Relaxed structures: ZnCl2

Films of ZnCl2 with (110) faces were cut to different thicknesses. Each has the bulk's composition, and bare surfaces. The in-plane lattice was held at the bulk's, and all atoms relaxed.

ZnCl2 (I-42d), relaxed in PBEsol (VASP):
{"group": "I-42d", "cell": {"a": 5.52, "c": 10.013}, "sites": [["Cl", "8d", 0.234, 0.75, 0.125], ["Zn", "4a", 0, 0, 0]]}

ZnCl2 (I-42d), relaxed in PBE+D3 (CP2K):
{"group": "I-42d", "cell": {"a": 5.398, "c": 10.321}, "sites": [["Cl", "8d", 0.2474, 0.75, 0.125], ["Zn", "4a", 0, 0, 0]]}

The (110) surface of ZnCl2 (I-42d), 5.8 Å film, relaxed in PBEsol (VASP):
9
Lattice="6.3461 0.0331 0 -1.575 6.1476 0 0 0 16.9853" pbc="T T F"
Cl 1.089 2.874 6.692
Cl 4.334 0.534 6.972
Cl 4.239 4.002 7.454
Zn 5.613 2.249 7.76
Zn 2.488 3.011 8.493
Zn 4.017 0.182 9.225
Cl 1.973 1.067 9.531
Cl 5.352 1.853 10.013
Cl 2.266 4.399 10.293

The (110) surface of ZnCl2 (I-42d), 5.8 Å film, relaxed in PBE+D3 (CP2K):
9
Lattice="6.4203 -0.1418 0 -1.763 6.1751 0 0 0 16.9853" pbc="T T F"
Cl 1.076 2.778 6.629
Cl 4.236 0.34 7.009
Cl 4.23 3.913 7.395
Zn 5.567 2.094 7.616
Zn 2.449 2.924 8.493
Zn 4.041 0.118 9.369
Cl 1.943 0.95 9.59
Cl 5.401 1.849 9.976
Cl 2.242 4.288 10.356

The (110) surface of ZnCl2 (I-42d), 7.8 Å film, relaxed in PBEsol (VASP):
12
Lattice="6.3461 0.0331 0 -1.575 6.1476 0 0 0 18.9247" pbc="T T F"
Cl 4.971 1.045 5.879
Cl 1.353 3.742 6.586
Zn -0.609 2.718 6.823
Cl 4.59 3.96 8.346
Zn 2.491 3.128 8.46
Cl 2.304 0.875 8.581
Cl 1.517 3.949 10.344
Zn 3.279 0.055 10.465
Cl 5.378 0.886 10.579
Zn -1.396 5.792 12.101
Cl 2.141 0.668 12.339
Cl 4.183 4.118 13.045

The (110) surface of ZnCl2 (I-42d), 7.8 Å film, relaxed in PBE+D3 (CP2K):
12
Lattice="6.4203 -0.1418 0 -1.763 6.1751 0 0 0 18.9247" pbc="T T F"
Cl 5.074 0.759 6.185
Cl 1.279 3.79 6.694
Zn -0.683 2.729 7.04
Cl 2.218 0.781 8.505
Cl 4.545 3.895 8.486
Zn 2.422 3.057 8.573
Zn 3.303 -0.03 10.352
Cl 5.426 0.808 10.439
Cl 1.336 3.869 10.42
Zn -1.565 5.817 11.885
Cl 2.16 0.702 12.231
Cl 4.192 3.847 12.74

The (110) surface of ZnCl2 (I-42d), 9.7 Å film, relaxed in PBEsol (VASP):
15
Lattice="6.3461 0.0331 0 -1.575 6.1476 0 0 0 20.864" pbc="T T F"
Cl 4.964 0.951 5.892
Cl 1.291 3.71 6.587
Zn -0.654 2.646 6.827
Cl 4.543 3.894 8.339
Cl 2.229 0.835 8.543
Zn 2.44 3.09 8.452
Cl 1.458 3.902 10.343
Zn 3.172 0.018 10.432
Cl 5.326 0.725 10.521
Cl 2.142 0.723 12.321
Zn -1.561 6.095 12.412
Cl 4.54 3.89 12.525
Zn -0.34 3.053 14.037
Cl 5.47 0.935 14.277
Cl 1.147 4.195 14.972

The (110) surface of ZnCl2 (I-42d), 9.7 Å film, relaxed in PBE+D3 (CP2K):
15
Lattice="6.4203 -0.1418 0 -1.763 6.1751 0 0 0 20.864" pbc="T T F"
Cl 4.992 0.727 6.047
Cl 1.254 3.73 6.684
Zn -0.726 2.667 6.931
Cl 4.548 3.807 8.445
Cl 2.174 0.757 8.545
Zn 2.408 3.042 8.573
Zn 3.178 -0.046 10.432
Cl 5.383 0.614 10.411
Cl 1.335 3.829 10.453
Cl 2.146 0.722 12.319
Zn 4.652 5.95 12.291
Cl 4.454 3.686 12.419
Zn -0.435 3.044 13.933
Cl 5.458 0.717 14.18
Cl 1.126 4.178 14.817
